Relaxed structures: Ti3RhCo2

In Ti3RhCo2, a fraction x of the Co atoms was replaced by Mn. Every composition used one cell of 12 atoms with 4 of these sites, and the atoms and the lattice relaxed.

Ti6Rh2MnCo3 (I4mm), spin-polarized, relaxed in r2SCAN (doubtful):
{"group": "I4mm", "cell": {"a": 4.252, "c": 18.221}, "sites": [["Co", "2a", 0, 0, 0.417], ["Co", "2a", 0, 0, 0.5826], ["Co", "2a", 0, 0, 0.9171], ["Mn", "2a", 0, 0, 0.0833], ["Rh", "2a", 0, 0, 0.2508], ["Rh", "2a", 0, 0, 0.7503], ["Ti", "4b", 0, 0.5, 0.0011], ["Ti", "4b", 0, 0.5, 0.1603], ["Ti", "4b", 0, 0.5, 0.3381]]}

Ti3RhMnCo (I4/mmm), spin-polarized, relaxed in r2SCAN:
{"group": "I4/mmm", "cell": {"a": 4.237, "c": 18.228}, "sites": [["Co", "4e", 0, 0, 0.168], ["Mn", "4e", 0, 0, 0.3338], ["Rh", "2a", 0, 0, 0], ["Rh", "2b", 0, 0, 0.5], ["Ti", "4d", 0, 0.5, 0.25], ["Ti", "8g", 0, 0.5, 0.0895]]}

Ti3RhMnCo (I4/mmm), spin-polarized, relaxed in HSE06 (doubtful):
{"group": "I4/mmm", "cell": {"a": 4.242, "c": 18.264}, "sites": [["Co", "4e", 0, 0, 0.1679], ["Mn", "4e", 0, 0, 0.3347], ["Rh", "2a", 0, 0, 0], ["Rh", "2b", 0, 0, 0.5], ["Ti", "4d", 0, 0.5, 0.25], ["Ti", "8g", 0, 0.5, 0.0893]]}

Ti6Rh2Mn3Co (I4mm), relaxed in r2SCAN:
{"group": "I4mm", "cell": {"a": 4.232, "c": 18.077}, "sites": [["Co", "2a", 0, 0, 0.917], ["Mn", "2a", 0, 0, 0.0817], ["Mn", "2a", 0, 0, 0.4158], ["Mn", "2a", 0, 0, 0.5829], ["Rh", "2a", 0, 0, 0.2503], ["Rh", "2a", 0, 0, 0.7515], ["Ti", "4b", 0, 0.5, 0.0018], ["Ti", "4b", 0, 0.5, 0.1594], ["Ti", "4b", 0, 0.5, 0.3392]]}

Ti3RhMn2 (P4/mmm), spin-polarized, relaxed in PBEsol:
{"group": "P4/mmm", "cell": {"a": 2.969, "c": 8.992}, "sites": [["Mn", "2h", 0.5, 0.5, 0.1657], ["Rh", "1d", 0.5, 0.5, 0.5], ["Ti", "1a", 0, 0, 0], ["Ti", "2g", 0, 0, 0.3193]]}

Ti3RhMn2 (P4/mmm), spin-polarized, relaxed in r2SCAN (doubtful):
{"group": "P4/mmm", "cell": {"a": 3.004, "c": 9.082}, "sites": [["Mn", "2h", 0.5, 0.5, 0.1661], ["Rh", "1d", 0.5, 0.5, 0.5], ["Ti", "1a", 0, 0, 0], ["Ti", "2g", 0, 0, 0.3213]]}
